Relaxed structures: In2GaAlAs4

In In2GaAlAs4, every Al atom was replaced by B or Sb. Each began in the structure of In2GaAlAs4, and the atoms and the lattice relaxed within its symmetry.

In2GaAlAs4 (I-4), relaxed in PBEsol (GPAW):
{"group": "I-4", "cell": {"a": 5.884, "c": 11.714}, "sites": [["Al", "2b", 0, 0, 0.5], ["As", "8g", 0.2265, 0.2497, 0.6247], ["Ga", "2d", 0, 0.5, 0.75], ["In", "2a", 0, 0, 0], ["In", "2c", 0, 0.5, 0.25]]}

In2GaSbAs4 (I-4), held on the lattice of In2GaAlAs4, relaxed in PBEsol (GPAW):
{"group": "I-4", "cell": {"a": 5.883, "c": 11.714}, "sites": [["As", "8g", 0.2276, 0.7487, 0.8658], ["Ga", "2d", 0, 0.5, 0.75], ["In", "2a", 0, 0, 0], ["In", "2c", 0, 0.5, 0.25], ["Sb", "2b", 0, 0, 0.5]]}
